Relaxed structures: CdTe

Films of CdTe with (10-10) faces were cut to different thicknesses. Each has the bulk's composition, and bare surfaces. The in-plane lattice was held at the bulk's, and all atoms relaxed.

The (10-10) surface of CdTe (P63mc), 15.9 Å film, relaxed in r2SCAN (VASP):
16
Lattice="4.632 0 0 0 7.5972 0 0 0 26.2373" pbc="T T F"
Te 2.316 6.764 6.168
Cd 2.316 4.221 7.13
Cd 0 7.438 7.636
Te 0 2.782 7.798
Te 0 6.591 10.379
Cd 0 3.741 10.497
Cd 2.316 7.528 11.727
Te 2.316 2.781 11.825
Te 2.316 6.579 14.412
Cd 2.316 3.73 14.51
Cd 0 7.539 15.741
Te 0 2.792 15.858
Te 0 6.581 18.439
Cd 0 3.639 18.601
Cd 2.316 0.422 19.108
Te 2.316 2.965 20.069
